Relaxed structures: In3GaP2As2

In In3GaP2As2, one P atom in 12 (site 4 of 4) was replaced by N or Si. All runs used one cell of 48 atoms, in which the atoms and the lattice relaxed.

In3GaP2As2 (R3m), relaxed in r2SCAN:
{"group": "R3m", "cell": {"a": 4.168, "c": 81.947}, "sites": [["As", "3a", 0, 0, 0.0001], ["As", "3a", 0, 0, 0.2478], ["As", "3a", 0, 0, 0.3776], ["As", "3a", 0, 0, 0.75], ["Ga", "3a", 0, 0, 0.7202], ["Ga", "3a", 0, 0, 0.8431], ["In", "3a", 0, 0, 0.0952], ["In", "3a", 0, 0, 0.2157], ["In", "3a", 0, 0, 0.3453], ["In", "3a", 0, 0, 0.4701], ["In", "3a", 0, 0, 0.593], ["In", "3a", 0, 0, 0.968], ["P", "3a", 0, 0, 0.1263], ["P", "3a", 0, 0, 0.5014], ["P", "3a", 0, 0, 0.6241], ["P", "3a", 0, 0, 0.872]]}

In3GaP2As2 (started in R3m), relaxed in PBEsol (doubtful: it relaxed to a cell whose proportions differ from the given one's by over 8%):
{"group": "Cm", "cell": {"a": 7.193, "b": 4.153, "c": 27.337, "beta": 95.04}, "sites": [["As", "2a", 0, 0, 0], ["As", "2a", 0.2477, 0, 0.7432], ["As", "2a", 0.2501, 0.5, 0.2503], ["As", "2a", 0.3776, 0, 0.1327], ["Ga", "2a", 0.2202, 0.5, 0.1605], ["Ga", "2a", 0.343, 0.5, 0.5291], ["In", "2a", 0.093, 0.5, 0.779], ["In", "2a", 0.0954, 0, 0.2861], ["In", "2a", 0.2156, 0, 0.6469], ["In", "2a", 0.3454, 0, 0.036], ["In", "2a", 0.4679, 0.5, 0.9036], ["In", "2a", 0.4703, 0, 0.4108], ["P", "2a", 0.0015, 0.5, 0.5045], ["P", "2a", 0.1241, 0.5, 0.8723], ["P", "2a", 0.1264, 0, 0.3792], ["P", "2a", 0.3719, 0.5, 0.6158]]}

In3GaP2As2 (R3m), relaxed in r2SCAN+D3(BJ):
{"group": "R3m", "cell": {"a": 4.148, "c": 81.587}, "sites": [["As", "3a", 0, 0, 0.2499], ["As", "3a", 0, 0, 0.6224], ["As", "3a", 0, 0, 0.7522], ["As", "3a", 0, 0, 0.9999], ["Ga", "3a", 0, 0, 0.1568], ["Ga", "3a", 0, 0, 0.2798], ["In", "3a", 0, 0, 0.032], ["In", "3a", 0, 0, 0.4069], ["In", "3a", 0, 0, 0.5298], ["In", "3a", 0, 0, 0.6546], ["In", "3a", 0, 0, 0.7842], ["In", "3a", 0, 0, 0.9048], ["P", "3a", 0, 0, 0.128], ["P", "3a", 0, 0, 0.3758], ["P", "3a", 0, 0, 0.4985], ["P", "3a", 0, 0, 0.8737]]}

In3GaP2As2 (R3m), relaxed in HSE06:
{"group": "R3m", "cell": {"a": 4.169, "c": 81.954}, "sites": [["As", "3a", 0, 0, 0.2499], ["As", "3a", 0, 0, 0.6225], ["As", "3a", 0, 0, 0.7521], ["As", "3a", 0, 0, 0.9999], ["Ga", "3a", 0, 0, 0.1568], ["Ga", "3a", 0, 0, 0.2798], ["In", "3a", 0, 0, 0.0321], ["In", "3a", 0, 0, 0.407], ["In", "3a", 0, 0, 0.5299], ["In", "3a", 0, 0, 0.6548], ["In", "3a", 0, 0, 0.7842], ["In", "3a", 0, 0, 0.9048], ["P", "3a", 0, 0, 0.1279], ["P", "3a", 0, 0, 0.3759], ["P", "3a", 0, 0, 0.4986], ["P", "3a", 0, 0, 0.8737]]}

In3GaP2As2 (started in R3m), relaxed in B3LYP:
{"group": "Cm", "cell": {"a": 7.332, "b": 4.233, "c": 27.812, "beta": 95.04}, "sites": [["As", "2a", 0.1225, 0.5, 0.8678], ["As", "2a", 0.2499, 0, 0.7495], ["As", "2a", 0.2521, 0.5, 0.2562], ["As", "2a", 0.4999, 0.5, 0.9998], ["Ga", "2a", 0.1567, 0, 0.4702], ["Ga", "2a", 0.2797, 0, 0.8394], ["In", "2a", 0.0299, 0.5, 0.5898], ["In", "2a", 0.0321, 0, 0.0963], ["In", "2a", 0.1549, 0.5, 0.9646], ["In", "2a", 0.2842, 0.5, 0.3526], ["In", "2a", 0.4049, 0.5, 0.7145], ["In", "2a", 0.407, 0, 0.221], ["P", "2a", 0.1279, 0, 0.3837], ["P", "2a", 0.3737, 0.5, 0.6211], ["P", "2a", 0.3759, 0, 0.1276], ["P", "2a", 0.4987, 0, 0.4961]]}

N substituting for P (site 4 of 4) in In3GaP2As2 (R3m), 1 in 12, relaxed in r2SCAN:
48
Lattice="0 7.1697 0.0001 6.2092 3.5849 0.0002 -2.0704 -1.1953 -27.1346" pbc="T T T"
In 2.06 1.199 -26.244
In 0.008 4.784 -26.244
In 4.139 4.769 -26.244
As 2.06 1.2 -23.601
As 0.009 4.785 -23.601
As 4.139 4.768 -23.601
Ga -0.001 0 -22.824
Ga 2.069 3.584 -22.824
Ga 4.139 7.169 -22.849
As 0 0.001 -20.38
As 2.07 3.584 -20.38
As 4.138 7.169 -20.399
In -0.004 2.393 -19.401
In 2.072 5.976 -19.401
In 4.14 9.555 -19.401
P -0.002 2.392 -16.854
P 2.069 5.974 -16.854
P 4.141 9.557 -16.854
In 2.069 1.195 -15.979
In 0 4.78 -15.969
In 4.139 4.779 -15.979
P 2.069 1.195 -13.417
P 0 4.78 -13.402
P 4.139 4.779 -13.417
Ga 0 0.006 -12.718
Ga 2.075 3.582 -12.717
Ga 4.134 7.167 -12.718
P 0 0.019 -10.357
P 2.086 3.575 -10.357
P 4.122 7.16 -10.358
In 0 2.419 -9.488
In 2.044 5.96 -9.488
In 4.164 9.545 -9.488
As 0 2.453 -6.86
As 2.015 5.943 -6.859
As 4.194 9.528 -6.859
In 2.07 1.195 -5.972
In 4.139 4.78 -5.972
In 0 4.78 -5.67
N 0 4.78 -3.454
P 2.07 1.195 -3.444
P 4.139 4.78 -3.444
In 1.844 3.715 -2.739
In 0 6.909 -2.739
In 4.365 7.3 -2.739
As 2.046 3.599 -0.104
As 0 7.142 -0.104
As 4.163 7.183 -0.104

N substituting for P (site 4 of 4) in In3GaP2As2 (R3m), 1 in 12, relaxed in PBEsol (doubtful: it relaxed to a cell whose proportions differ from the given one's by over 8%):
48
Lattice="-0.0001 7.1419 0.0001 6.185 3.5709 0.0003 -2.0625 -1.1908 -27.0594" pbc="T T T"
In 2.052 1.194 -26.172
In 0.007 4.765 -26.171
In 4.122 4.751 -26.172
As 2.051 1.195 -23.539
As 4.122 4.749 -23.539
As 0.009 4.766 -23.538
Ga -0.001 0 -22.761
Ga 2.061 3.57 -22.761
Ga 4.122 7.141 -22.789
As -0.001 0.001 -20.319
As 2.062 3.57 -20.319
As 4.122 7.141 -20.34
In -0.005 2.384 -19.332
In 2.064 5.953 -19.331
In 4.124 9.517 -19.331
P -0.002 2.383 -16.798
P 2.061 5.951 -16.798
P 4.125 9.52 -16.798
In 2.061 1.19 -15.926
In 0 4.761 -15.914
In 4.123 4.76 -15.926
P 2.061 1.191 -13.376
P 0 4.762 -13.36
P 4.123 4.761 -13.376
Ga 0 0.006 -12.687
Ga 2.067 3.568 -12.687
Ga 4.118 7.139 -12.688
P 0 0.02 -10.33
P 2.079 3.561 -10.33
P 4.106 7.132 -10.33
In 0 2.41 -9.465
In 2.036 5.937 -9.465
In 4.149 9.508 -9.465
As 0 2.445 -6.845
As 2.005 5.919 -6.845
As 4.179 9.49 -6.845
In 2.061 1.19 -5.954
In 4.123 4.761 -5.954
In 0 4.761 -5.653
P 2.061 1.19 -3.434
N 0 4.761 -3.449
P 4.123 4.761 -3.434
In 1.836 3.701 -2.745
In 0 6.882 -2.745
In 4.348 7.272 -2.745
As 2.038 3.584 -0.114
As 0 7.115 -0.114
As 4.146 7.155 -0.114

N substituting for P (site 4 of 4) in In3GaP2As2 (R3m), 1 in 12, relaxed in HSE06:
48
Lattice="0 7.1691 0 6.2085 3.5845 0.0001 -2.0697 -1.1949 -27.1351" pbc="T T T"
In 2.061 1.199 -26.251
In 0.008 4.784 -26.251
In 4.139 4.77 -26.251
As 2.06 1.2 -23.609
As 0.009 4.785 -23.609
As 4.139 4.769 -23.609
Ga 4.139 7.169 -22.851
Ga 0 0 -22.826
Ga 2.069 3.584 -22.826
As 0 0.001 -20.374
As 2.07 3.584 -20.374
As 4.138 7.169 -20.393
In -0.003 2.393 -19.398
In 2.072 5.975 -19.398
In 4.14 9.554 -19.398
P -0.001 2.392 -16.852
P 2.069 5.974 -16.852
P 4.14 9.557 -16.852
In 2.069 1.195 -15.982
In 0 4.78 -15.972
In 4.139 4.779 -15.982
P 2.069 1.195 -13.421
P 0 4.78 -13.407
P 4.139 4.779 -13.421
Ga 0 0.006 -12.717
Ga 2.075 3.581 -12.717
Ga 4.134 7.166 -12.718
P 0 0.02 -10.349
P 2.087 3.575 -10.349
P 4.122 7.159 -10.35
In 0 2.419 -9.485
In 2.044 5.959 -9.485
In 4.165 9.544 -9.485
As 0 2.453 -6.855
As 2.015 5.942 -6.855
As 4.194 9.527 -6.855
In 2.069 1.195 -5.972
In 4.139 4.779 -5.972
In 0 4.779 -5.668
N 0 4.779 -3.456
P 2.069 1.195 -3.447
P 4.139 4.779 -3.447
In 1.843 3.715 -2.741
In 0 6.908 -2.741
In 4.365 7.299 -2.742
As 2.046 3.598 -0.108
As 0 7.141 -0.108
As 4.163 7.183 -0.108

N substituting for P (site 4 of 4) in In3GaP2As2 (R3m), 1 in 12, relaxed in B3LYP:
48
Lattice="0 7.2806 0 6.3052 3.6403 0.0001 -2.102 -1.2136 -27.4572" pbc="T T T"
In 2.095 1.217 -26.569
In 4.203 4.847 -26.569
In 0.005 4.857 -26.569
As 2.092 1.219 -23.888
As 4.203 4.843 -23.888
As 0.009 4.859 -23.888
Ga 0 0 -23.093
Ga 2.102 3.64 -23.093
Ga 4.203 7.28 -23.115
As 0 0 -20.61
As 2.102 3.64 -20.61
As 4.203 7.28 -20.625
In -0.003 2.429 -19.641
In 2.103 6.068 -19.641
In 4.204 9.704 -19.641
P -0.001 2.429 -17.057
P 2.101 6.067 -17.057
P 4.204 9.706 -17.057
In 2.101 1.214 -16.182
In 0 4.854 -16.174
In 4.203 4.853 -16.182
P 2.101 1.213 -13.587
P 0 4.854 -13.576
P 4.203 4.853 -13.587
Ga 0 0.006 -12.861
Ga 2.106 3.637 -12.861
Ga 4.198 7.278 -12.861
P 0 0.018 -10.468
P 2.117 3.631 -10.468
P 4.188 7.271 -10.469
In 0 2.456 -9.594
In 2.076 6.052 -9.594
In 4.228 9.693 -9.594
As 0 2.483 -6.93
As 2.053 6.039 -6.93
As 4.252 9.679 -6.93
In 2.102 1.214 -6.051
In 4.204 4.854 -6.051
In 0 4.854 -5.755
P 2.102 1.213 -3.494
N 0 4.854 -3.499
P 4.203 4.854 -3.494
In 1.877 3.77 -2.762
In 0 7.021 -2.762
In 4.428 7.41 -2.762
As 2.077 3.654 -0.095
As 0 7.252 -0.095
As 4.228 7.295 -0.095

Si substituting for P (site 4 of 4) in In3GaP2As2 (R3m), 1 in 12, relaxed in r2SCAN:
48
Lattice="-0.0008 7.2181 0.0001 6.2499 3.6084 0.0003 -2.0842 -1.2033 -27.4056" pbc="T T T"
As 0.018 2.395 -27.387
As 4.166 2.427 -27.387
As 2.064 6.004 -27.387
In -0.017 4.802 -26.399
In 4.166 4.83 -26.399
In 2.098 8.411 -26.399
As -0.004 4.81 -23.75
As 4.166 4.816 -23.75
As 2.086 8.419 -23.75
Ga 0 0 -22.995
Ga 2.083 3.609 -22.995
Ga 4.166 7.218 -22.983
As 0 0 -20.544
As 2.083 3.609 -20.544
As 4.167 7.218 -20.536
In 0.001 2.405 -19.571
In 4.166 2.408 -19.571
In 2.081 6.014 -19.571
P 0 2.405 -17.023
P 4.166 2.406 -17.023
P 2.083 6.015 -17.023
In 2.083 1.202 -16.157
In -0.001 4.812 -16.16
In 4.166 4.812 -16.156
P 2.083 1.202 -13.593
P -0.001 4.812 -13.598
P 4.166 4.811 -13.593
Ga 2.081 3.609 -12.907
Ga -0.001 7.216 -12.907
Ga 4.167 7.218 -12.906
P 2.077 3.611 -10.548
P -0.002 7.211 -10.548
P 4.171 7.22 -10.548
In -0.001 2.397 -9.688
In 4.158 2.409 -9.688
In 2.089 6.019 -9.688
As -0.001 2.404 -7.063
As 4.164 2.406 -7.062
As 2.083 6.015 -7.062
In 2.082 1.202 -6.048
In -0.002 4.811 -6.045
In 4.165 4.811 -6.048
P 2.083 1.202 -3.493
Si -0.001 4.812 -3.504
P 4.166 4.812 -3.493
In 2.078 3.611 -2.632
In -0.002 7.212 -2.632
In 4.17 7.22 -2.632

Si substituting for P (site 4 of 4) in In3GaP2As2 (R3m), 1 in 12, relaxed in PBEsol (doubtful: it relaxed to a cell whose proportions differ from the given one's by over 8%):
48
Lattice="-0.0012 7.1916 0.0003 6.2262 3.5947 0.0006 -2.0773 -1.1994 -27.2884" pbc="T T T"
As -2.077 -1.176 -27.279
As 0.018 2.384 -27.279
As 2.053 5.98 -27.278
In -0.021 4.783 -26.29
In 4.148 4.813 -26.289
In 2.09 8.378 -26.289
As -0.006 4.791 -23.65
As 4.15 4.798 -23.649
As 2.078 8.387 -23.649
Ga -0.001 -0.001 -22.902
Ga 2.074 3.595 -22.901
Ga 4.149 7.19 -22.887
As 0 -0.001 -20.453
As 2.074 3.595 -20.453
As 4.15 7.191 -20.442
In 0.001 2.395 -19.476
In 4.149 2.399 -19.476
In 2.072 5.991 -19.476
P 0 2.396 -16.941
P 4.15 2.397 -16.941
P 2.074 5.992 -16.941
In 2.075 1.198 -16.08
In -0.002 4.794 -16.084
In 4.15 4.794 -16.08
P 2.075 1.198 -13.528
P -0.001 4.794 -13.534
P 4.15 4.794 -13.528
Ga 2.073 3.596 -12.859
Ga -0.002 7.189 -12.859
Ga 4.151 7.191 -12.858
P 2.068 3.598 -10.504
P -0.002 7.184 -10.504
P 4.155 7.194 -10.503
In -0.002 2.387 -9.65
In 4.142 2.4 -9.65
In 2.081 5.996 -9.649
As -0.001 2.396 -7.033
As 4.15 2.396 -7.033
As 2.074 5.992 -7.033
In 2.074 1.197 -6.02
In -0.003 4.793 -6.016
In 4.149 4.793 -6.019
P 2.075 1.197 -3.478
Si -0.001 4.794 -3.484
P 4.149 4.794 -3.478
In 2.072 3.595 -2.632
In -0.003 7.189 -2.632
In 4.15 7.191 -2.632

Si substituting for P (site 4 of 4) in In3GaP2As2 (R3m), 1 in 12, relaxed in r2SCAN+D3(BJ):
48
Lattice="-0.0006 7.1812 0.0002 6.2182 3.5901 0.0003 -2.0738 -1.1973 -27.2946" pbc="T T T"
As 0.019 2.382 -27.277
As 4.145 2.415 -27.277
As 2.053 5.973 -27.277
In -0.018 4.778 -26.29
In 4.145 4.806 -26.289
In 2.088 8.368 -26.289
As -0.004 4.785 -23.654
As 4.145 4.792 -23.653
As 2.076 8.376 -23.653
Ga 0 0 -22.904
Ga 2.072 3.59 -22.904
Ga 4.145 7.181 -22.891
As 0 0 -20.464
As 2.072 3.591 -20.464
As 4.146 7.181 -20.454
In 0.001 2.392 -19.488
In 4.145 2.396 -19.488
In 2.071 5.983 -19.488
P 0 2.393 -16.953
P 4.145 2.394 -16.953
P 2.072 5.984 -16.953
In 2.072 1.196 -16.088
In -0.001 4.787 -16.092
In 4.145 4.787 -16.088
P 2.072 1.196 -13.536
P -0.001 4.787 -13.541
P 4.145 4.787 -13.536
Ga 2.07 3.591 -12.857
Ga -0.001 7.179 -12.857
Ga 4.146 7.181 -12.857
P 2.066 3.593 -10.508
P -0.002 7.174 -10.508
P 4.15 7.184 -10.508
In -0.001 2.384 -9.65
In 4.136 2.397 -9.65
In 2.079 5.988 -9.65
As -0.001 2.391 -7.037
As 4.143 2.394 -7.037
As 2.073 5.985 -7.037
In 2.072 1.196 -6.021
In -0.002 4.787 -6.019
In 4.144 4.786 -6.021
P 2.072 1.196 -3.478
Si -0.001 4.787 -3.489
P 4.145 4.787 -3.478
In 2.067 3.592 -2.621
In -0.002 7.175 -2.621
In 4.149 7.183 -2.621

Si substituting for P (site 4 of 4) in In3GaP2As2 (R3m), 1 in 12, relaxed in HSE06:
48
Lattice="0 7.2167 0 6.2498 3.6083 0 -2.0831 -1.2027 -27.4317" pbc="T T T"
As 0.018 2.395 -27.415
As 4.167 2.426 -27.415
As 2.065 6.004 -27.415
In -0.015 4.802 -26.426
In 4.167 4.829 -26.426
In 2.099 8.411 -26.426
As -0.004 4.809 -23.778
As 4.167 4.816 -23.778
As 2.087 8.417 -23.778
Ga 0 0 -23.016
Ga 2.083 3.608 -23.016
Ga 4.167 7.217 -23.004
As 0 0 -20.557
As 2.083 3.609 -20.557
As 4.167 7.217 -20.548
In 0.002 2.404 -19.582
In 4.166 2.408 -19.582
In 2.082 6.013 -19.582
P 0.001 2.405 -17.036
P 4.166 2.406 -17.036
P 2.084 6.014 -17.036
In 2.084 1.203 -16.173
In 0 4.811 -16.176
In 4.167 4.811 -16.173
P 2.083 1.203 -13.612
P 0 4.811 -13.617
P 4.167 4.811 -13.613
Ga 2.082 3.609 -12.92
Ga 0 7.215 -12.92
Ga 4.168 7.218 -12.919
P 2.078 3.611 -10.554
P 0 7.21 -10.554
P 4.172 7.22 -10.554
In 0 2.396 -9.698
In 4.159 2.41 -9.698
In 2.091 6.018 -9.698
As 0 2.403 -7.07
As 4.164 2.407 -7.07
As 2.086 6.015 -7.07
In 2.083 1.203 -6.055
In 0 4.811 -6.057
In 4.166 4.811 -6.055
P 2.083 1.203 -3.5
Si 0 4.811 -3.514
P 4.166 4.811 -3.5
In 2.081 3.61 -2.634
In 0 7.214 -2.634
In 4.169 7.218 -2.634
